Orthorhombic Sm4FeNi2Si8 from first principles

The starting structure is that of Tb4Ni3Ge8 (Pmm2), with Tb replaced by Sm, the Ni on one of its sites replaced by Fe, and Ge replaced by Si.

Method
VASP relaxed the atoms and the lattice in PBE, with PBE PAW potentials (Si, Fe_pv, Ni_pv, Sm_3), a 520 eV cutoff, Gaussian smearing of 0.1 eV and 7×7×2 k-points along the computed cell's own vectors. The spins are collinear and spin–orbit coupling is left out, so no moment has an orbital part. An atom's moment is the part within a sphere round it, so the atoms' moments needn't add up to the cell's.

Computing times, on virtual CPUs of a shared Intel Xeon server
Method | k-points | Work | Runs | Total CPU time
PBE (VASP) | 7×7×2 | 1 cell of 15 atoms, relaxed | 3 | 90 min
A total includes any relaxation, mostly from another method's geometry, and further runs for band edges, spin states, other properties or references, whose cells and meshes can differ.

The 4f electrons of Sm are frozen in the core, as in Sm³⁺, so no computed moment includes theirs. By Hund's rules the free ion has 0.71 μB, from spin and orbit together, and a crystal's field can lower that. The PBE formation energy is against the pure elements, each relaxed by the same method, and has no fitted corrections. In a test on known compounds, such values lay typically 0.05 eV per atom from measured enthalpies, and over 0.18 in one case of ten. It doesn't show whether the crystal is stable against other compounds.

Structure
The crystal is orthorhombic (Pmm2). Its 15-atom cell in JSON:
{"lattice_angstrom": [[4.0237, 0.0, 0.0], [0.0, 4.1222, 0.0], [0.0, 0.0, 16.1057]], "species": ["Si", "Si", "Si", "Si", "Si", "Si", "Si", "Si", "Fe", "Ni", "Ni", "Sm", "Sm", "Sm", "Sm"], "fractional": [[0.0, 0.0, 0.4489], [0.0, 0.5, 0.9611], [0.5, 0.5, 0.0487], [0.5, 0.0, 0.5375], [0.0, 0.5, 0.2516], [0.0, 0.0, 0.7496], [0.5, 0.0, 0.252], [0.5, 0.5, 0.7478], [0.5, 0.5, 0.1907], [0.0, 0.5, 0.8192], [0.5, 0.0, 0.6795], [0.0, 0.0, 0.1039], [0.0, 0.5, 0.6029], [0.5, 0.5, 0.3923], [0.5, 0.0, 0.8941]]}

Spin moments in μB, without the 4f electrons of Sm, in the same order of atoms:
PBE: 0.00 0.00 0.00 0.00 0.00 0.00 0.00 0.00 0.45 0.00 0.00 −0.01 0.00 0.01 0.00

Results
Net spin moment of the 15-atom cell, without the 4f electrons of Sm: PBE gives 0.49 μB
Formation energy: PBE gives −0.723 eV/atom
Volume: PBE gives 17.81 Å³ per atom

In PBE the state given has parallel spins, and no gap or one of under 0.1 eV. Its spins started with sizes of 3 μB on Fe and 1.5 μB on Ni. The crystal was relaxed from a start with parallel spins. No other order was tried, so the true one is left open. The relaxation kept the symmetry of the atoms and their starting spins. Any distortions of under 0.02 Å were then averaged out.